Relaxed structures: MnSiSb2

Biaxial strain was applied to MnSiSb2 in the (0001) plane. Positive strain is tensile. Indices refer to the conventional cell of the ordered crystal (P3m1). The atoms and the rest of the lattice relaxed, so that the only stress is the imposed one.

MnSiSb2 (P3m1), -1.5% biaxial strain in the (0001) plane, spin-polarized, relaxed in LDA (VASP):
{"group": "P3m1", "cell": {"a": 3.892, "c": 7.563}, "sites": [["Mn", "1c", "2/3", "1/3", 0.0164], ["Sb", "1a", 0, 0, 0.8615], ["Sb", "1c", "2/3", "1/3", 0.3533], ["Si", "1a", 0, 0, 0.5189]]}

MnSiSb2 (P3m1), +1.5% biaxial strain in the (0001) plane, spin-polarized, relaxed in LDA (VASP):
{"group": "P3m1", "cell": {"a": 4.011, "c": 7.414}, "sites": [["Mn", "1c", "2/3", "1/3", 0.0103], ["Sb", "1a", 0, 0, 0.8666], ["Sb", "1c", "2/3", "1/3", 0.3556], ["Si", "1a", 0, 0, 0.5175]]}

MnSiSb2 (P3m1), +3% biaxial strain in the (0001) plane, spin-polarized, relaxed in LDA (VASP):
{"group": "P3m1", "cell": {"a": 4.07, "c": 7.335}, "sites": [["Mn", "1c", "2/3", "1/3", 0.0069], ["Sb", "1a", 0, 0, 0.8698], ["Sb", "1c", "2/3", "1/3", 0.3565], ["Si", "1a", 0, 0, 0.5168]]}

MnSiSb2 (P3m1), +3% biaxial strain in the (0001) plane, other dimensions held, spin-polarized, relaxed in LDA (VASP):
{"group": "P3m1", "cell": {"a": 4.07, "c": 7.492}, "sites": [["Mn", "1c", "2/3", "1/3", 0.0091], ["Sb", "1a", 0, 0, 0.8672], ["Sb", "1c", "2/3", "1/3", 0.3566], ["Si", "1a", 0, 0, 0.5171]]}
